Crystal record: CsRbClI (R3m)

This crystal was built from CsKClI (R3m; itself made from KCl by substitution) by replacing K by Rb.

How was it computed?
PBE: plane-wave DFT (VASP), gave the structure
HSE06@PBE: hybrid DFT (GPAW), at the PBE geometry
PET-OMAD-S: machine-learned potential, relaxed for itself
SCAN: meta-GGA DFT (GPAW), at the PBE geometry

Computing times, on virtual CPUs of a shared server
Method | k-points | One run
PBE (VASP) | 7×7×7 | not given
SCAN (GPAW) | 7×7×7 | 5.7 min on 4 CPUs
HSE06@PBE (GPAW) | 4×4×4 | 5.4 min on 2 CPUs
PET-OMAD-S | n/a | under 1 s on 1 CPU
One run is the wall time to compute the 4-atom cell from scratch, at fixed geometry with those k-points, plus any analysis of its bands, orbitals and charges, which differs between methods.

Spin-orbit coupling is left out of the properties listed below, though the crystal holds I. The formation energy's elemental references include the I2 molecule.

Where are the atoms?
data_CsRbClI
_symmetry_space_group_name_H-M 'R3m'
_symmetry_Int_Tables_number 160
_cell_length_a 5.117
_cell_length_b 5.117
_cell_length_c 25.472
_cell_angle_alpha 90
_cell_angle_beta 90
_cell_angle_gamma 120
loop_
_atom_site_label
_atom_site_fract_x
_atom_site_fract_y
_atom_site_fract_z
Cl1 0 0 0.246
Rb1 0 0 0.5086
I1 0 0 0.7545
Cs1 0 0 0.9909

Cs has 3 Cl at 3.56 and 3 I at 3.85 Å; Rb has 3 Cl at 3.46 and 3 I at 3.70 Å.

What is known of its stability?
At 0 K, PBE finds no imaginary vibration at the zone centre.

What does the calculation predict?
Property | Method and value
Band gap (eV) | PBE gives 3.80, HSE06@PBE gives 4.73, SCAN gives 4.29
Formation energy (eV/atom) | PBE gives −1.797, PET-OMAD-S gives −1.801
Volume per atom (Å³) | PBE gives 48.12, PET-OMAD-S gives 44.28
Mean static permittivity | PBE gives 6.2
Bulk modulus (GPa) | PET-OMAD-S gives 12
Harmonic-mean electron mass (m_e) | PBE gives 0.388
Mean electronic permittivity | PBE gives 2.56
Shear modulus (GPa) | PET-OMAD-S gives 6

In PBE the gap is direct; the valence edge is mainly I p.